Relaxed structures: Cd3S2Te

Films of Cd3S2Te with (100) faces were cut to different thicknesses. Each has the bulk's composition, and bare surfaces. Indices refer to the conventional cell of the ordered crystal (Imm2). On the cubic axes of the simpler crystal in which S and Te aren't told apart, (100) is of the type {110}. The in-plane lattice was held at the bulk's, and all atoms relaxed.

The (100) surface of Cd3S2Te (Imm2), 4.3 Å film, relaxed in HSE06:
12
Lattice="12.9746 0 0 0 6.0861 0 0 0 15.1386" pbc="T T F"
Te 6.487 4.328 5.896
S 2.098 4.34 6.525
S 10.877 4.34 6.525
Cd 4.241 3.235 7.104
Cd 8.733 3.235 7.104
Cd 0 3.345 7.414
Cd 6.487 0.302 7.724
Cd 2.246 0.192 8.034
Cd 10.728 0.192 8.034
S 4.389 1.297 8.613
S 8.585 1.297 8.613
Te 0 1.285 9.242

The (100) surface of Cd3S2Te (Imm2), 4.3 Å film, relaxed in PBEsol:
12
Lattice="12.8356 0 0 0 6.0176 0 0 0 15.1386" pbc="T T F"
Te 6.418 4.277 5.921
S 2.08 4.29 6.488
S 10.755 4.29 6.488
Cd 4.193 3.196 7.138
Cd 8.643 3.196 7.138
Cd 0 3.317 7.408
Cd 6.418 0.309 7.73
Cd 2.225 0.187 8.001
Cd 10.61 0.187 8.001
S 4.338 1.281 8.651
S 8.498 1.281 8.651
Te 0 1.269 9.217

The (100) surface of Cd3S2Te (Imm2), 4.3 Å film, relaxed in r2SCAN:
12
Lattice="12.967 0 0 0 6.0677 0 0 0 15.1386" pbc="T T F"
Te 6.484 4.31 5.891
S 2.097 4.322 6.507
S 10.87 4.322 6.507
Cd 4.24 3.23 7.121
Cd 8.727 3.23 7.121
Cd 0 3.341 7.423
Cd 6.484 0.307 7.715
Cd 2.243 0.196 8.017
Cd 10.724 0.196 8.017
S 4.387 1.288 8.631
S 8.581 1.288 8.631
Te 0 1.276 9.247

The (100) surface of Cd3S2Te (Imm2), 6.4 Å film, relaxed in HSE06:
18
Lattice="12.9746 0 0 0 6.0861 0 0 0 17.2755" pbc="T T F"
Te 6.487 4.556 6.149
S 2.207 4.518 6.444
S 10.768 4.518 6.444
Cd 0 3.493 6.822
Cd 4.226 3.163 6.897
Cd 8.748 3.163 6.897
S 4.335 1.341 8.638
S 8.639 1.341 8.638
Te 0 1.364 8.638
Cd 2.31 5.823 8.638
Cd 10.664 5.823 8.638
Cd 6.487 5.957 8.638
Cd 4.226 3.163 10.378
Cd 8.748 3.163 10.378
Cd 0 3.493 10.453
S 2.207 4.518 10.831
S 10.768 4.518 10.831
Te 6.487 4.556 11.126

The (100) surface of Cd3S2Te (Imm2), 6.4 Å film, relaxed in PBEsol:
18
Lattice="12.8356 0 0 0 6.0176 0 0 0 17.2755" pbc="T T F"
Te 6.418 4.512 6.159
S 2.187 4.482 6.438
S 10.649 4.482 6.438
Cd 0 3.471 6.877
Cd 4.181 3.139 6.95
Cd 8.654 3.139 6.95
Te 0 1.329 8.637
S 4.291 1.302 8.638
S 8.545 1.302 8.638
Cd 2.289 5.729 8.637
Cd 10.546 5.729 8.637
Cd 6.418 5.86 8.638
Cd 4.181 3.139 10.325
Cd 8.654 3.139 10.325
Cd 0 3.471 10.398
S 2.187 4.482 10.837
S 10.649 4.482 10.837
Te 6.418 4.512 11.117

The (100) surface of Cd3S2Te (Imm2), 6.4 Å film, relaxed in r2SCAN:
18
Lattice="12.967 0 0 0 6.0677 0 0 0 17.2755" pbc="T T F"
Te 6.484 4.544 6.138
S 2.21 4.511 6.433
S 10.758 4.511 6.433
Cd 0 3.5 6.844
Cd 4.226 3.159 6.916
Cd 8.741 3.159 6.916
S 4.338 1.323 8.638
S 8.629 1.323 8.638
Te 0 1.352 8.638
Cd 2.314 5.792 8.638
Cd 10.653 5.792 8.638
Cd 6.484 5.915 8.638
Cd 4.226 3.159 10.359
Cd 8.741 3.159 10.359
Cd 0 3.5 10.431
S 2.21 4.511 10.842
S 10.758 4.511 10.842
Te 6.484 4.544 11.137

The (100) surface of Cd3S2Te (Imm2), 8.5 Å film, relaxed in HSE06:
24
Lattice="12.9746 0 0 0 6.0861 0 0 0 19.4124" pbc="T T F"
Te 6.487 4.511 6.013
S 2.194 4.52 6.437
S 10.781 4.52 6.437
Cd 0 3.515 6.948
Cd 4.236 3.235 7
Cd 8.738 3.235 7
Cd 6.487 0.041 8.32
Cd 2.305 5.891 8.535
Cd 10.67 5.891 8.535
S 4.317 1.393 8.686
S 8.657 1.393 8.686
Te 0 1.414 8.758
S 2.17 4.436 10.726
S 10.805 4.436 10.726
Te 6.487 4.457 10.654
Cd 4.183 2.848 10.877
Cd 8.792 2.848 10.877
Cd 0 3.084 11.091
Cd 2.251 0.192 12.412
Cd 10.724 0.192 12.412
Cd 6.487 0.472 12.463
S 4.293 1.477 12.975
S 8.681 1.477 12.975
Te 0 1.468 13.399

The (100) surface of Cd3S2Te (Imm2), 8.5 Å film, relaxed in PBEsol:
24
Lattice="12.8356 0 0 0 6.0176 0 0 0 19.4124" pbc="T T F"
Te 6.418 4.462 6.043
S 2.174 4.479 6.434
S 10.662 4.479 6.434
Cd 0 3.497 7.008
Cd 4.191 3.217 7.074
Cd 8.645 3.217 7.074
Cd 6.418 0.031 8.333
Cd 2.282 5.809 8.536
Cd 10.554 5.809 8.536
S 4.271 1.364 8.714
S 8.564 1.364 8.714
Te 0 1.388 8.772
Te 6.418 4.397 10.64
S 2.147 4.373 10.697
S 10.689 4.373 10.697
Cd 4.136 2.801 10.876
Cd 8.7 2.801 10.876
Cd 0 3.04 11.078
Cd 2.227 0.208 12.338
Cd 10.608 0.208 12.338
Cd 6.418 0.488 12.404
S 4.244 1.47 12.977
S 8.592 1.47 12.977
Te 0 1.453 13.369

The (100) surface of Cd3S2Te (Imm2), 8.5 Å film, relaxed in r2SCAN:
24
Lattice="12.967 0 0 0 6.0677 0 0 0 19.4124" pbc="T T F"
Te 6.484 4.497 6.005
S 2.197 4.51 6.421
S 10.77 4.51 6.421
Cd 4.237 3.237 7.028
Cd 8.73 3.237 7.028
Cd 0 3.527 6.971
Cd 6.484 0.031 8.317
Cd 2.307 5.864 8.529
Cd 10.661 5.864 8.529
S 4.317 1.381 8.698
S 8.65 1.381 8.698
Te 0 1.404 8.757
S 2.167 4.415 10.714
Te 6.484 4.437 10.655
S 10.8 4.415 10.714
Cd 4.177 2.83 10.883
Cd 8.79 2.83 10.883
Cd 0 3.065 11.095
Cd 2.246 0.203 12.384
Cd 10.721 0.203 12.384
Cd 6.484 0.493 12.441
S 4.287 1.476 12.991
S 8.68 1.476 12.991
Te 0 1.463 13.407
